Relaxed structures: GeO2

Biaxial strain was applied to GeO2 in the (001) plane. Positive strain is tensile. The atoms and the rest of the lattice relaxed, so that the only stress is the imposed one.

GeO2 (P42/mnm), -1.5% biaxial strain in the (001) plane, relaxed in PBEsol (Quantum ESPRESSO):
{"group": "P4_2/mnm", "cell": {"a": 4.355, "c": 2.912}, "sites": [["Ge", "2a", 0, 0, 0], ["O", "4f", 0.1946, 0.8054, 0.5]]}

GeO2 (P42/mnm), +1.5% biaxial strain in the (001) plane, relaxed in PBEsol (Quantum ESPRESSO):
{"group": "P4_2/mnm", "cell": {"a": 4.488, "c": 2.858}, "sites": [["Ge", "2a", 0, 0, 0], ["O", "4f", 0.1925, 0.8075, 0.5]]}

GeO2 (P42/mnm), +3% biaxial strain in the (001) plane, relaxed in PBEsol (Quantum ESPRESSO):
{"group": "P4_2/mnm", "cell": {"a": 4.554, "c": 2.836}, "sites": [["Ge", "2a", 0, 0, 0], ["O", "4f", 0.1909, 0.8091, 0.5]]}

GeO2 (P42/mnm), +3% biaxial strain in the (001) plane, other dimensions held, relaxed in PBEsol (Quantum ESPRESSO):
{"group": "P4_2/mnm", "cell": {"a": 4.554, "c": 2.883}, "sites": [["Ge", "2a", 0, 0, 0], ["O", "4f", 0.1906, 0.8094, 0.5]]}
